Relaxed structures: Pb4SSe2Te

Hydrostatic pressure was applied to Pb4SSe2Te. The atoms and the lattice relaxed at each pressure.

Pb4SSe2Te (R3m), relaxed in vdW-DF-cx (VASP):
{"group": "R3m", "cell": {"a": 4.353, "c": 42.607}, "sites": [["Pb", "3a", 0, 0, 0.2512], ["Pb", "3a", 0, 0, 0.5021], ["Pb", "3a", 0, 0, 0.7533], ["Pb", "3a", 0, 0, 0.9935], ["S", "3a", 0, 0, 0.6225], ["Se", "3a", 0, 0, 0.1275], ["Se", "3a", 0, 0, 0.8765], ["Te", "3a", 0, 0, 0.3734]]}

Pb4SSe2Te (R3m), relaxed in mBEEF (VASP):
{"group": "R3m", "cell": {"a": 4.39, "c": 43.065}, "sites": [["Pb", "3a", 0, 0, 0.2512], ["Pb", "3a", 0, 0, 0.502], ["Pb", "3a", 0, 0, 0.7531], ["Pb", "3a", 0, 0, 0.9946], ["S", "3a", 0, 0, 0.6225], ["Se", "3a", 0, 0, 0.127], ["Se", "3a", 0, 0, 0.8761], ["Te", "3a", 0, 0, 0.3735]]}

Pb4SSe2Te (R3m), relaxed in r2SCAN+rVV10 (our DFT code):
{"group": "R3m", "cell": {"a": 4.369, "c": 42.736}, "sites": [["Pb", "3a", 0, 0, 0.0063], ["Pb", "3a", 0, 0, 0.2467], ["Pb", "3a", 0, 0, 0.4979], ["Pb", "3a", 0, 0, 0.7489], ["S", "3a", 0, 0, 0.3776], ["Se", "3a", 0, 0, 0.1236], ["Se", "3a", 0, 0, 0.8725], ["Te", "3a", 0, 0, 0.6266]]}

Pb4SSe2Te (R3m), at 2 GPa, relaxed in HSE06 (our DFT code):
{"group": "R3m", "cell": {"a": 4.333, "c": 42.459}, "sites": [["Pb", "3a", 0, 0, 0.0062], ["Pb", "3a", 0, 0, 0.2468], ["Pb", "3a", 0, 0, 0.498], ["Pb", "3a", 0, 0, 0.7489], ["S", "3a", 0, 0, 0.3775], ["Se", "3a", 0, 0, 0.1236], ["Se", "3a", 0, 0, 0.8726], ["Te", "3a", 0, 0, 0.6265]]}

Pb4SSe2Te (R3m), at 2 GPa, relaxed in PBEsol (our DFT code):
{"group": "R3m", "cell": {"a": 4.289, "c": 41.958}, "sites": [["Pb", "3a", 0, 0, 0.2512], ["Pb", "3a", 0, 0, 0.5022], ["Pb", "3a", 0, 0, 0.7533], ["Pb", "3a", 0, 0, 0.9934], ["S", "3a", 0, 0, 0.6225], ["Se", "3a", 0, 0, 0.1275], ["Se", "3a", 0, 0, 0.8765], ["Te", "3a", 0, 0, 0.3733]]}

Pb4SSe2Te (R3m), at 2 GPa, relaxed in r2SCAN (our DFT code):
{"group": "R3m", "cell": {"a": 4.343, "c": 42.471}, "sites": [["Pb", "3a", 0, 0, 0.0064], ["Pb", "3a", 0, 0, 0.2467], ["Pb", "3a", 0, 0, 0.4979], ["Pb", "3a", 0, 0, 0.7489], ["S", "3a", 0, 0, 0.3775], ["Se", "3a", 0, 0, 0.1235], ["Se", "3a", 0, 0, 0.8725], ["Te", "3a", 0, 0, 0.6266]]}

Pb4SSe2Te (R3m), at 2 GPa, relaxed in mBEEF (VASP):
{"group": "R3m", "cell": {"a": 4.333, "c": 42.493}, "sites": [["Pb", "3a", 0, 0, 0.2511], ["Pb", "3a", 0, 0, 0.5019], ["Pb", "3a", 0, 0, 0.7529], ["Pb", "3a", 0, 0, 0.9943], ["S", "3a", 0, 0, 0.6227], ["Se", "3a", 0, 0, 0.1272], ["Se", "3a", 0, 0, 0.8763], ["Te", "3a", 0, 0, 0.3736]]}

Pb4SSe2Te (R3m), at 2 GPa, relaxed in r2SCAN+rVV10 (our DFT code):
{"group": "R3m", "cell": {"a": 4.32, "c": 42.215}, "sites": [["Pb", "3a", 0, 0, 0.0064], ["Pb", "3a", 0, 0, 0.2467], ["Pb", "3a", 0, 0, 0.4979], ["Pb", "3a", 0, 0, 0.7489], ["S", "3a", 0, 0, 0.3775], ["Se", "3a", 0, 0, 0.1235], ["Se", "3a", 0, 0, 0.8725], ["Te", "3a", 0, 0, 0.6266]]}

Pb4SSe2Te (R3m), at 4 GPa, relaxed in HSE06 (our DFT code):
{"group": "R3m", "cell": {"a": 4.288, "c": 41.988}, "sites": [["Pb", "3a", 0, 0, 0.0063], ["Pb", "3a", 0, 0, 0.2468], ["Pb", "3a", 0, 0, 0.4979], ["Pb", "3a", 0, 0, 0.7489], ["S", "3a", 0, 0, 0.3775], ["Se", "3a", 0, 0, 0.1235], ["Se", "3a", 0, 0, 0.8726], ["Te", "3a", 0, 0, 0.6266]]}

Pb4SSe2Te (R3m), at 4 GPa, relaxed in PBEsol (our DFT code):
{"group": "R3m", "cell": {"a": 4.247, "c": 41.502}, "sites": [["Pb", "3a", 0, 0, 0.2512], ["Pb", "3a", 0, 0, 0.5022], ["Pb", "3a", 0, 0, 0.7534], ["Pb", "3a", 0, 0, 0.9933], ["S", "3a", 0, 0, 0.6224], ["Se", "3a", 0, 0, 0.1276], ["Se", "3a", 0, 0, 0.8766], ["Te", "3a", 0, 0, 0.3733]]}

Pb4SSe2Te (R3m), at 4 GPa, relaxed in r2SCAN (our DFT code):
{"group": "R3m", "cell": {"a": 4.298, "c": 41.998}, "sites": [["Pb", "3a", 0, 0, 0.2511], ["Pb", "3a", 0, 0, 0.5021], ["Pb", "3a", 0, 0, 0.7533], ["Pb", "3a", 0, 0, 0.9935], ["S", "3a", 0, 0, 0.6224], ["Se", "3a", 0, 0, 0.1275], ["Se", "3a", 0, 0, 0.8765], ["Te", "3a", 0, 0, 0.3734]]}

Pb4SSe2Te (R3m), at 4 GPa, relaxed in mBEEF (VASP):
{"group": "R3m", "cell": {"a": 4.285, "c": 42.003}, "sites": [["Pb", "3a", 0, 0, 0.0058], ["Pb", "3a", 0, 0, 0.2471], ["Pb", "3a", 0, 0, 0.4981], ["Pb", "3a", 0, 0, 0.7489], ["S", "3a", 0, 0, 0.3773], ["Se", "3a", 0, 0, 0.1236], ["Se", "3a", 0, 0, 0.8728], ["Te", "3a", 0, 0, 0.6264]]}

Pb4SSe2Te (R3m), at 4 GPa, relaxed in r2SCAN+rVV10 (our DFT code):
{"group": "R3m", "cell": {"a": 4.277, "c": 41.759}, "sites": [["Pb", "3a", 0, 0, 0.2511], ["Pb", "3a", 0, 0, 0.5021], ["Pb", "3a", 0, 0, 0.7533], ["Pb", "3a", 0, 0, 0.9935], ["S", "3a", 0, 0, 0.6224], ["Se", "3a", 0, 0, 0.1276], ["Se", "3a", 0, 0, 0.8765], ["Te", "3a", 0, 0, 0.3734]]}

Pb4SSe2Te (R3m), at 6 GPa, relaxed in vdW-DF-cx (VASP):
{"group": "R3m", "cell": {"a": 4.223, "c": 41.208}, "sites": [["Pb", "3a", 0, 0, 0.0068], ["Pb", "3a", 0, 0, 0.2466], ["Pb", "3a", 0, 0, 0.4978], ["Pb", "3a", 0, 0, 0.7487], ["S", "3a", 0, 0, 0.3776], ["Se", "3a", 0, 0, 0.1233], ["Se", "3a", 0, 0, 0.8724], ["Te", "3a", 0, 0, 0.6268]]}

Pb4SSe2Te (R3m), at 6 GPa, relaxed in mBEEF (VASP):
{"group": "R3m", "cell": {"a": 4.244, "c": 41.572}, "sites": [["Pb", "3a", 0, 0, 0.0058], ["Pb", "3a", 0, 0, 0.247], ["Pb", "3a", 0, 0, 0.4981], ["Pb", "3a", 0, 0, 0.7489], ["S", "3a", 0, 0, 0.3773], ["Se", "3a", 0, 0, 0.1236], ["Se", "3a", 0, 0, 0.8727], ["Te", "3a", 0, 0, 0.6265]]}

Pb4SSe2Te (R3m), at 6 GPa, relaxed in r2SCAN+rVV10 (our DFT code):
{"group": "R3m", "cell": {"a": 4.24, "c": 41.352}, "sites": [["Pb", "3a", 0, 0, 0.0066], ["Pb", "3a", 0, 0, 0.2466], ["Pb", "3a", 0, 0, 0.4978], ["Pb", "3a", 0, 0, 0.7488], ["S", "3a", 0, 0, 0.3776], ["Se", "3a", 0, 0, 0.1234], ["Se", "3a", 0, 0, 0.8724], ["Te", "3a", 0, 0, 0.6267]]}

Pb4SSe2Te (R3m), at 6 GPa, relaxed in LDA (CP2K):
{"group": "R3m", "cell": {"a": 4.156, "c": 40.533}, "sites": [["Pb", "3a", 0, 0, 0.0067], ["Pb", "3a", 0, 0, 0.2465], ["Pb", "3a", 0, 0, 0.4978], ["Pb", "3a", 0, 0, 0.7488], ["S", "3a", 0, 0, 0.3777], ["Se", "3a", 0, 0, 0.1234], ["Se", "3a", 0, 0, 0.8723], ["Te", "3a", 0, 0, 0.6267]]}
